Relaxed structures: Mg2InSbN4

In Mg2InSbN4, every In atom was replaced by Al, Sc, Tl or Bi. Each began in the structure of Mg2InSbN4, and the atoms and the lattice relaxed within its symmetry.

Mg2InSbN4 (Pmn21), relaxed in PBEsol (VASP):
{"group": "Pmn2_1", "cell": {"a": 6.829, "b": 5.952, "c": 5.49}, "sites": [["In", "2a", 0, 0.6648, 0.5011], ["Mg", "4b", 0.2491, 0.833, 0.9999], ["N", "2a", 0, 0.3228, 0.3696], ["N", "2a", 0, 0.6528, 0.8966], ["N", "4b", 0.2367, 0.1655, 0.8817], ["Sb", "2a", 0, 0.3306, 0.0044]]}

Mg2AlSbN4 (Pmn21), relaxed in PBEsol (VASP):
{"group": "Pmn2_1", "cell": {"a": 6.499, "b": 5.859, "c": 5.293}, "sites": [["Al", "2a", 0, 0.6628, 0.503], ["Mg", "4b", 0.2497, 0.8342, 0.9975], ["N", "2a", 0, 0.3582, 0.3825], ["N", "2a", 0, 0.6572, 0.8596], ["N", "4b", 0.2423, 0.8221, 0.3955], ["Sb", "2a", 0, 0.344, 0.0037]]}

Mg2AlSbN4 (Pmn21), relaxed in r2SCAN (VASP):
{"group": "Pmn2_1", "cell": {"a": 6.492, "b": 5.839, "c": 5.285}, "sites": [["Al", "2a", 0, 0.6631, 0.5033], ["Mg", "4b", 0.2497, 0.834, 0.9975], ["N", "2a", 0, 0.3584, 0.3818], ["N", "2a", 0, 0.6568, 0.8596], ["N", "4b", 0.2424, 0.8215, 0.3957], ["Sb", "2a", 0, 0.3436, 0.0038]]}

Mg2ScSbN4 (Pmn21), relaxed in PBEsol (VASP):
{"group": "Pmn2_1", "cell": {"a": 6.928, "b": 5.917, "c": 5.326}, "sites": [["Mg", "4b", 0.2488, 0.8325, 0.9952], ["N", "2a", 0, 0.33, 0.3795], ["N", "2a", 0, 0.6537, 0.8875], ["N", "4b", 0.2414, 0.1727, 0.8909], ["Sb", "2a", 0, 0.3297, 0.0018], ["Sc", "2a", 0, 0.6662, 0.4938]]}

Mg2ScSbN4 (Pmn21), relaxed in r2SCAN (VASP):
{"group": "Pmn2_1", "cell": {"a": 6.923, "b": 5.913, "c": 5.341}, "sites": [["Mg", "4b", 0.2489, 0.8328, 0.996], ["N", "2a", 0, 0.3281, 0.3774], ["N", "2a", 0, 0.6526, 0.8899], ["N", "4b", 0.2399, 0.1719, 0.8897], ["Sb", "2a", 0, 0.3288, 0.0023], ["Sc", "2a", 0, 0.6661, 0.4939]]}

Mg2TlSbN4 (Pmn21), relaxed in PBEsol (VASP):
{"group": "Pmn2_1", "cell": {"a": 6.921, "b": 5.965, "c": 5.568}, "sites": [["Mg", "4b", 0.2493, 0.8321, 0.0008], ["N", "2a", 0, 0.3113, 0.365], ["N", "2a", 0, 0.6525, 0.9091], ["N", "4b", 0.2295, 0.1609, 0.876], ["Sb", "2a", 0, 0.3279, 0.0052], ["Tl", "2a", 0, 0.6677, 0.5021]]}

Mg2TlSbN4 (Pmn21), relaxed in r2SCAN (VASP):
{"group": "Pmn2_1", "cell": {"a": 6.928, "b": 5.955, "c": 5.57}, "sites": [["Mg", "4b", 0.2494, 0.8322, 0.0008], ["N", "2a", 0, 0.3096, 0.3638], ["N", "2a", 0, 0.6516, 0.9112], ["N", "4b", 0.2281, 0.1608, 0.8754], ["Sb", "2a", 0, 0.3269, 0.0054], ["Tl", "2a", 0, 0.6686, 0.5021]]}

Mg2BiSbN4 (Pmn21), relaxed in PBEsol (VASP):
{"group": "Pmn2_1", "cell": {"a": 7.422, "b": 5.89, "c": 5.514}, "sites": [["Bi", "2a", 0, 0.6802, 0.4936], ["Mg", "4b", 0.2496, 0.8286, 0.9984], ["N", "2a", 0, 0.3022, 0.3716], ["N", "2a", 0, 0.6503, 0.9223], ["N", "4b", 0.218, 0.1595, 0.874], ["Sb", "2a", 0, 0.3145, 0.0026]]}

Mg2BiSbN4 (Pmn21), relaxed in r2SCAN (VASP):
{"group": "Pmn2_1", "cell": {"a": 7.414, "b": 5.883, "c": 5.532}, "sites": [["Bi", "2a", 0, 0.6803, 0.4947], ["Mg", "4b", 0.2498, 0.8291, 0.9993], ["N", "2a", 0, 0.3018, 0.3696], ["N", "2a", 0, 0.6488, 0.9238], ["N", "4b", 0.2164, 0.1588, 0.8727], ["Sb", "2a", 0, 0.3138, 0.0028]]}

Mg2TlSbN4 (Pmn21), held on the lattice of Mg2InSbN4, relaxed in HSE06 (VASP):
{"group": "Pmn2_1", "cell": {"a": 6.821, "b": 5.936, "c": 5.474}, "sites": [["Mg", "4b", 0.2489, 0.8328, 0], ["N", "2a", 0, 0.3133, 0.3656], ["N", "2a", 0, 0.6495, 0.9091], ["N", "4b", 0.2297, 0.1611, 0.8773], ["Sb", "2a", 0, 0.3273, 0.0047], ["Tl", "2a", 0, 0.668, 0.5008]]}

Mg2TlSbN4 (Pmn21), held on the lattice of Mg2InSbN4, relaxed in PBEsol (VASP):
{"group": "Pmn2_1", "cell": {"a": 6.829, "b": 5.952, "c": 5.49}, "sites": [["Mg", "4b", 0.2489, 0.8325, 0.0001], ["N", "2a", 0, 0.3127, 0.3675], ["N", "2a", 0, 0.6518, 0.9099], ["N", "4b", 0.23, 0.159, 0.8757], ["Sb", "2a", 0, 0.3278, 0.0047], ["Tl", "2a", 0, 0.6683, 0.5012]]}

Mg2TlSbN4 (Pmn21), held on the lattice of Mg2InSbN4, relaxed in r2SCAN (VASP):
{"group": "Pmn2_1", "cell": {"a": 6.835, "b": 5.941, "c": 5.487}, "sites": [["Mg", "4b", 0.249, 0.8326, 0], ["N", "2a", 0, 0.311, 0.3664], ["N", "2a", 0, 0.6509, 0.9121], ["N", "4b", 0.2287, 0.1588, 0.8751], ["Sb", "2a", 0, 0.3267, 0.0049], ["Tl", "2a", 0, 0.6692, 0.5011]]}
